LaScInN3 (Imm2)

This crystal was derived from YScAlN3 (Imm2; itself made from ScN by substitution) by replacing Al by In, then replacing Y by La.

How was it computed?
We optimised the atoms and lattice with plane-wave PBEsol in VASP, keeping the symmetry. For comparison we relaxed it with the machine-learned potential PET-OMAD-S.

Computing times, on virtual CPUs of a shared server
Method | k-points | One run
PBEsol (VASP) | 8×8×8 | 2.7 min on 1 CPU
revTPSS (VASP) | 8×8×8 | 6.7 min on 1 CPU
PET-OMAD-S | n/a | 1.2 s on 1 CPU
One run is the wall time to compute the 6-atom cell from scratch, at fixed geometry with those k-points, plus any analysis of its bands, orbitals and charges, which differs between methods.

Where are the atoms?
Orthorhombic, Imm2 (No. 44), with a = 3.493 Å, b = 4.544 Å, c = 10.918 Å
N 2b (0, 1/2, 0.3238), 2b (0, 1/2, 0.0488), 2b (1/2, 0, 0.1755)
In 2a (0, 0, 0.2987)
Sc 2a (0, 0, 0.6661)
La 2a (0, 0, 0.9872)

La has 6 N at 2.37 to 2.70 Å; Sc has 6 N at 2.17 to 2.45 Å; In has 4 N at 2.20 to 2.29 Å.

What does the calculation predict?
Method | Band gap (eV) | Formation energy (eV/atom) | Volume per atom (Å³) | Highest TO phonon at Γ (cm⁻¹)
PBEsol | 0.21 | −1.023 | 14.44 | 491
PET-OMAD-S | n/a | −0.912 | 14.85 | 511

What is known of its stability?
At 0 K, PBEsol finds almost no stiffness against one strain, though PBEsol in the program Quantum ESPRESSO finds no imaginary vibration at the zone centre.